Relaxed structures: NbTe2

Hydrostatic pressure was applied to NbTe2. The atoms and the lattice relaxed at each pressure.

NbTe2 (P-3m1), at 0.5 GPa, relaxed in r2SCAN+D3(BJ) (our DFT code):
{"group": "P-3m1", "cell": {"a": 3.679, "c": 6.785}, "sites": [["Nb", "1a", 0, 0, 0], ["Te", "2d", "1/3", "2/3", 0.2672]]}

NbTe2 (P-3m1), at 0.5 GPa, relaxed in rVV10 (our DFT code):
{"group": "P-3m1", "cell": {"a": 3.731, "c": 6.86}, "sites": [["Nb", "1a", 0, 0, 0], ["Te", "2d", "1/3", "2/3", 0.269]]}

NbTe2 (P-3m1), at 0.5 GPa, relaxed in optB86b-vdW (VASP):
{"group": "P-3m1", "cell": {"a": 3.666, "c": 6.739}, "sites": [["Nb", "1a", 0, 0, 0], ["Te", "2d", "1/3", "2/3", 0.2732]]}

NbTe2 (P-3m1), at 0.5 GPa, relaxed in BEEF-vdW (VASP):
{"group": "P-3m1", "cell": {"a": 3.689, "c": 7.066}, "sites": [["Nb", "1a", 0, 0, 0], ["Te", "2d", "1/3", "2/3", 0.2613]]}

NbTe2 (P-3m1), at 0.5 GPa, relaxed in HSE06+D3(BJ) (our DFT code):
{"group": "P-3m1", "cell": {"a": 3.58, "c": 6.413}, "sites": [["Nb", "1a", 0, 0, 0], ["Te", "2d", "1/3", "2/3", 0.2832]]}

NbTe2 (P-3m1), at 0.5 GPa, relaxed in optB88-vdW (CP2K):
{"group": "P-3m1", "cell": {"a": 3.755, "c": 6.937}, "sites": [["Nb", "1a", 0, 0, 0], ["Te", "2d", "1/3", "2/3", 0.263]]}

NbTe2 (P-3m1), at 1 GPa, relaxed in r2SCAN+D3(BJ) (our DFT code):
{"group": "P-3m1", "cell": {"a": 3.67, "c": 6.727}, "sites": [["Nb", "1a", 0, 0, 0], ["Te", "2d", "1/3", "2/3", 0.2695]]}

NbTe2 (P-3m1), at 1 GPa, relaxed in rVV10 (our DFT code):
{"group": "P-3m1", "cell": {"a": 3.722, "c": 6.811}, "sites": [["Nb", "1a", 0, 0, 0], ["Te", "2d", "1/3", "2/3", 0.271]]}

NbTe2 (P-3m1), at 1 GPa, relaxed in optB86b-vdW (VASP):
{"group": "P-3m1", "cell": {"a": 3.658, "c": 6.681}, "sites": [["Nb", "1a", 0, 0, 0], ["Te", "2d", "1/3", "2/3", 0.2754]]}

NbTe2 (P-3m1), at 1 GPa, relaxed in BEEF-vdW (VASP):
{"group": "P-3m1", "cell": {"a": 3.679, "c": 6.983}, "sites": [["Nb", "1a", 0, 0, 0], ["Te", "2d", "1/3", "2/3", 0.2645]]}

NbTe2 (P-3m1), at 1 GPa, relaxed in HSE06+D3(BJ) (our DFT code):
{"group": "P-3m1", "cell": {"a": 3.573, "c": 6.387}, "sites": [["Nb", "1a", 0, 0, 0], ["Te", "2d", "1/3", "2/3", 0.2843]]}

NbTe2 (P-3m1), at 1 GPa, relaxed in optB88-vdW (CP2K):
{"group": "P-3m1", "cell": {"a": 3.745, "c": 6.878}, "sites": [["Nb", "1a", 0, 0, 0], ["Te", "2d", "1/3", "2/3", 0.2653]]}

NbTe2 (P-3m1), at 2 GPa, relaxed in r2SCAN+D3(BJ) (our DFT code):
{"group": "P-3m1", "cell": {"a": 3.654, "c": 6.632}, "sites": [["Nb", "1a", 0, 0, 0], ["Te", "2d", "1/3", "2/3", 0.2734]]}

NbTe2 (P-3m1), at 2 GPa, relaxed in rVV10 (our DFT code):
{"group": "P-3m1", "cell": {"a": 3.704, "c": 6.727}, "sites": [["Nb", "1a", 0, 0, 0], ["Te", "2d", "1/3", "2/3", 0.2745]]}

NbTe2 (P-3m1), at 2 GPa, relaxed in optB86b-vdW (VASP):
{"group": "P-3m1", "cell": {"a": 3.643, "c": 6.598}, "sites": [["Nb", "1a", 0, 0, 0], ["Te", "2d", "1/3", "2/3", 0.2789]]}

NbTe2 (P-3m1), at 2 GPa, relaxed in BEEF-vdW (VASP):
{"group": "P-3m1", "cell": {"a": 3.662, "c": 6.86}, "sites": [["Nb", "1a", 0, 0, 0], ["Te", "2d", "1/3", "2/3", 0.2692]]}

NbTe2 (P-3m1), at 2 GPa, relaxed in HSE06+D3(BJ) (our DFT code):
{"group": "P-3m1", "cell": {"a": 3.557, "c": 6.346}, "sites": [["Nb", "1a", 0, 0, 0], ["Te", "2d", "1/3", "2/3", 0.2863]]}

NbTe2 (P-3m1), at 2 GPa, relaxed in optB88-vdW (CP2K):
{"group": "P-3m1", "cell": {"a": 3.726, "c": 6.78}, "sites": [["Nb", "1a", 0, 0, 0], ["Te", "2d", "1/3", "2/3", 0.2693]]}
